Relaxed structures: TaPtSe4

In TaPtSe4 at 4 GPa, every Se atom was replaced by S or Te. Each began in the structure of TaPtSe4, and the atoms and the lattice relaxed at 4 GPa within its symmetry.

TaPtS4 (C2/m), at 4 GPa, relaxed in PBE+D3(BJ) (VASP):
{"group": "C2/m", "cell": {"a": 11.983, "b": 3.444, "c": 5.874, "beta": 119.18}, "sites": [["Pt", "2d", 0, 0.5, 0.5], ["S", "4i", 0.1349, 0, 0.4706], ["S", "4i", 0.1364, 0.5, 0.9645], ["Ta", "2a", 0, 0, 0]]}

TaPtTe4 (C2/m), at 4 GPa, relaxed in PBE+D3(BJ) (VASP):
{"group": "C2/m", "cell": {"a": 13.072, "b": 3.736, "c": 6.89, "beta": 119.62}, "sites": [["Pt", "2d", 0, 0.5, 0.5], ["Ta", "2a", 0, 0, 0], ["Te", "4i", 0.1367, 0, 0.8011], ["Te", "4i", 0.1398, 0.5, 0.3115]]}
